Relaxed structures: RuPd5

A uniaxial stress strained RuPd5 along [11-20]. Positive strain is tensile. Indices refer to the conventional cell of the ordered crystal (P-62m). On the hexagonal axes of the simpler crystal in which Ru and Pd aren't told apart, [11-20] is of the type <10-10>. The atoms and the rest of the lattice relaxed, so that the only stress is the imposed one.

RuPd5 (P-62m), relaxed in PBEsol (our DFT code):
{"group": "P-62m", "cell": {"a": 4.713, "c": 4.479}, "sites": [["Pd", "2c", "1/3", "2/3", 0], ["Pd", "3g", 0, 0.6727, 0.5], ["Ru", "1a", 0, 0, 0]]}

RuPd5 (P-62m), relaxed in r2SCAN+rVV10 (our DFT code):
{"group": "P-62m", "cell": {"a": 4.727, "c": 4.493}, "sites": [["Pd", "2c", "1/3", "2/3", 0], ["Pd", "3g", 0, 0.6729, 0.5], ["Ru", "1a", 0, 0, 0]]}

RuPd5 (P-62m), relaxed in SCAN+rVV10 (VASP):
{"group": "P-62m", "cell": {"a": 4.718, "c": 4.502}, "sites": [["Pd", "2c", "1/3", "2/3", 0], ["Pd", "3g", 0, 0.6733, 0.5], ["Ru", "1a", 0, 0, 0]]}

RuPd5 (P-62m), relaxed in LDA (SIESTA):
{"group": "P-62m", "cell": {"a": 4.673, "c": 4.455}, "sites": [["Pd", "2c", "1/3", "2/3", 0], ["Pd", "3g", 0, 0.6719, 0.5], ["Ru", "1a", 0, 0, 0]]}

RuPd5 (P-62m), -1.5% uniaxial strain along [11-20], relaxed in r2SCAN (our DFT code):
{"group": "Amm2", "cell": {"a": 4.53, "b": 8.282, "c": 4.676}, "sites": [["Pd", "2b", 0.5, 0, 0.6693], ["Pd", "4d", 0, 0.1663, 0.5034], ["Pd", "4e", 0.5, 0.1633, 0.1606], ["Ru", "2a", 0, 0, 0.0027]]}

RuPd5 (P-62m), -1.5% uniaxial strain along [11-20], relaxed in PBEsol (our DFT code):
{"group": "Amm2", "cell": {"a": 4.496, "b": 8.219, "c": 4.642}, "sites": [["Pd", "2b", 0.5, 0, 0.6693], ["Pd", "4d", 0, 0.1664, 0.503], ["Pd", "4e", 0.5, 0.1636, 0.1613], ["Ru", "2a", 0, 0, 0.0023]]}

RuPd5 (P-62m), -1.5% uniaxial strain along [11-20], relaxed in r2SCAN+rVV10 (our DFT code):
{"group": "Amm2", "cell": {"a": 4.509, "b": 8.247, "c": 4.656}, "sites": [["Pd", "2b", 0.5, 0, 0.6689], ["Pd", "4d", 0, 0.1663, 0.5035], ["Pd", "4e", 0.5, 0.1635, 0.1606], ["Ru", "2a", 0, 0, 0.0028]]}

RuPd5 (P-62m), +1.5% uniaxial strain along [11-20], relaxed in r2SCAN (our DFT code):
{"group": "Amm2", "cell": {"a": 4.494, "b": 8.173, "c": 4.818}, "sites": [["Pd", "2b", 0.5, 0, 0.323], ["Pd", "4d", 0, 0.167, 0.5032], ["Pd", "4e", 0.5, 0.1634, 0.8342], ["Ru", "2a", 0, 0, 0.0021]]}

RuPd5 (P-62m), +1.5% uniaxial strain along [11-20], relaxed in PBEsol (our DFT code):
{"group": "Amm2", "cell": {"a": 4.459, "b": 8.118, "c": 4.784}, "sites": [["Pd", "2b", 0.5, 0, 0.324], ["Pd", "4d", 0, 0.1669, 0.5028], ["Pd", "4e", 0.5, 0.1637, 0.8342], ["Ru", "2a", 0, 0, 0.0018]]}

RuPd5 (P-62m), +1.5% uniaxial strain along [11-20], relaxed in r2SCAN+rVV10 (our DFT code):
{"group": "Amm2", "cell": {"a": 4.474, "b": 8.138, "c": 4.798}, "sites": [["Pd", "2b", 0.5, 0, 0.3233], ["Pd", "4d", 0, 0.1669, 0.5033], ["Pd", "4e", 0.5, 0.1636, 0.834], ["Ru", "2a", 0, 0, 0.0022]]}

RuPd5 (P-62m), +3% uniaxial strain along [11-20], relaxed in r2SCAN (our DFT code):
{"group": "Amm2", "cell": {"a": 4.47, "b": 8.134, "c": 4.889}, "sites": [["Pd", "2b", 0.5, 0, 0.3194], ["Pd", "4d", 0, 0.1672, 0.5063], ["Pd", "4e", 0.5, 0.1635, 0.8322], ["Ru", "2a", 0, 0, 0.0036]]}

RuPd5 (P-62m), +3% uniaxial strain along [11-20], relaxed in PBEsol (our DFT code):
{"group": "Amm2", "cell": {"a": 4.436, "b": 8.081, "c": 4.855}, "sites": [["Pd", "2b", 0.5, 0, 0.3208], ["Pd", "4d", 0, 0.1671, 0.5055], ["Pd", "4e", 0.5, 0.1638, 0.8325], ["Ru", "2a", 0, 0, 0.0032]]}

RuPd5 (P-62m), +3% uniaxial strain along [11-20], relaxed in r2SCAN+rVV10 (our DFT code):
{"group": "Amm2", "cell": {"a": 4.451, "b": 8.098, "c": 4.869}, "sites": [["Pd", "2b", 0.5, 0, 0.3198], ["Pd", "4d", 0, 0.1672, 0.5063], ["Pd", "4e", 0.5, 0.1637, 0.8319], ["Ru", "2a", 0, 0, 0.0038]]}

RuPd5 (P-62m), +3% uniaxial strain along [11-20], relaxed in SCAN+rVV10 (VASP):
{"group": "Amm2", "cell": {"a": 4.456, "b": 8.088, "c": 4.859}, "sites": [["Pd", "2b", 0.5, 0, 0.3206], ["Pd", "4d", 0, 0.1673, 0.5055], ["Pd", "4e", 0.5, 0.1635, 0.8332], ["Ru", "2a", 0, 0, 0.0021]]}

RuPd5 (P-62m), +3% uniaxial strain along [11-20], relaxed in HSE06 (our DFT code):
{"group": "Amm2", "cell": {"a": 4.494, "b": 8.087, "c": 4.863}, "sites": [["Pd", "2b", 0.5, 0, 0.3151], ["Pd", "4d", 0, 0.1694, 0.5057], ["Pd", "4e", 0.5, 0.1645, 0.8289], ["Ru", "2a", 0, 0, 0.0157]]}

RuPd5 (P-62m), +3% uniaxial strain along [11-20], relaxed in LDA (SIESTA):
{"group": "Amm2", "cell": {"a": 4.408, "b": 8.016, "c": 4.813}, "sites": [["Pd", "2b", 0.5, 0, 0.3216], ["Pd", "4d", 0, 0.1671, 0.5056], ["Pd", "4e", 0.5, 0.1643, 0.8319], ["Ru", "2a", 0, 0, 0.0034]]}

RuPd5 (P-62m), +3% uniaxial strain along [11-20], other dimensions held, relaxed in r2SCAN (our DFT code):
{"group": "Amm2", "cell": {"a": 4.514, "b": 8.222, "c": 4.889}, "sites": [["Pd", "2b", 0.5, 0, 0.3206], ["Pd", "4d", 0, 0.1672, 0.5047], ["Pd", "4e", 0.5, 0.1632, 0.8337], ["Ru", "2a", 0, 0, 0.0027]]}

RuPd5 (P-62m), +3% uniaxial strain along [11-20], other dimensions held, relaxed in PBEsol (our DFT code):
{"group": "Amm2", "cell": {"a": 4.479, "b": 8.163, "c": 4.855}, "sites": [["Pd", "2b", 0.5, 0, 0.3219], ["Pd", "4d", 0, 0.167, 0.5041], ["Pd", "4e", 0.5, 0.1635, 0.8337], ["Ru", "2a", 0, 0, 0.0024]]}

RuPd5 (P-62m), +3% uniaxial strain along [11-20], other dimensions held, relaxed in r2SCAN+rVV10 (our DFT code):
{"group": "Amm2", "cell": {"a": 4.493, "b": 8.187, "c": 4.869}, "sites": [["Pd", "2b", 0.5, 0, 0.321], ["Pd", "4d", 0, 0.1671, 0.5047], ["Pd", "4e", 0.5, 0.1633, 0.8334], ["Ru", "2a", 0, 0, 0.0028]]}
